Relaxed structures: Ag2TeS

One point defect at a time was put into Ag2TeS: Ag vacancy (next to 3 Ag, 2 S and 1 Te); F interstitial. The perfect cell has 32 atoms. Its lattice was held, and the atoms relaxed.

Ag2TeS (Pc), relaxed in PBEsol:
{"group": "Pc", "cell": {"a": 4.159, "b": 5.46, "c": 8.602, "beta": 117.37}, "sites": [["Ag", "2a", 0.2348, 0.2161, 0.735], ["Ag", "2a", 0.9987, 0.1954, 0.998], ["S", "2a", 0.9026, 0.1513, 0.2673], ["Te", "2a", 0.4064, 0.4048, 0.4887]]}

A neutral Ag vacancy (next to 3 Ag, 2 S and 1 Te) in Ag2TeS (Pc), 32-atom cell, relaxed in PBEsol:
31
Lattice="-0.2489 5.46 -7.6379 0.2489 5.46 7.6379 8.3185 -5.46 -0.048" pbc="T T T"
S 7.569 -0.789 -5.846
Ag 6.215 1.273 -5.604
Ag 6.166 -1.062 -3.804
Te 4.359 2.215 -3.786
Ag 2.005 4.511 -3.777
Te 0.293 7.886 -3.754
S 1.474 0.834 -2.068
S 5.608 0.873 -2.096
S 1.39 6.371 -2.091
Ag 4.124 4.209 -1.767
Ag 0.075 4.225 -1.727
Ag 4.384 -1.317 -1.645
Ag 8.206 1.066 -0.099
Te 6.627 -2.298 0.008
Ag 4.201 0.986 0.006
Te 2.381 3.088 0.05
Te 2.424 8.589 0.029
Te 6.587 3.331 0.062
Ag 4.265 6.435 0.067
S 3.462 -0.759 1.685
S 7.731 -0.777 1.674
Ag 1.527 0.942 1.739
S 3.575 4.543 1.715
Ag 2.083 6.555 1.931
Ag 6.324 1.272 2.033
Ag 6.348 -1.064 3.775
Te 4.61 2.222 3.917
Te 0.56 7.714 3.898
Ag 2.452 4.501 3.96
S 5.857 0.779 5.559
Ag 8.45 -0.988 5.856

A neutral F interstitial in Ag2TeS (Pc), 32-atom cell, relaxed in PBEsol:
33
Lattice="-0.2489 5.46 -7.6379 0.2489 5.46 7.6379 8.3185 -5.46 -0.048" pbc="T T T"
Ag 6.359 1.237 -5.716
Te 4.707 2.693 -3.955
Te 0.284 7.551 -3.86
Ag 1.973 3.729 -3.128
Ag 7.03 4.244 -2.694
Ag 7.36 -0.99 -2.558
S 5.623 0.849 -2.311
S 2.17 0.95 -2.088
S 1.152 5.946 -2.149
Ag 4.234 -1.257 -2.049
Ag 4.292 3.971 -1.416
Ag 0.236 2.193 -1.302
Te 6.642 2.619 -0.363
Ag 4.027 1.134 -0.21
Te 6.599 -2.114 0.029
Te 2.743 8.544 0.072
Te 2.275 3.411 0.327
Ag 0.761 6.424 0.296
Ag 4.212 6.207 0.365
S 7.615 4.582 1.149
S 7.721 -0.639 1.628
S 3.82 -0.75 1.713
Ag 2.13 1.033 1.881
Ag 5.859 1.046 2.035
S 3.42 4.709 2.193
Ag 2.505 7.065 2.618
Te 8.241 2.747 2.941
Ag 5.611 3.876 3.013
F 8.084 0.981 4.148
Te 4.333 1.699 4.244
Ag 1.764 4.438 4.246
S 5.815 0.734 5.942
Ag 1.11 5.075 7.093
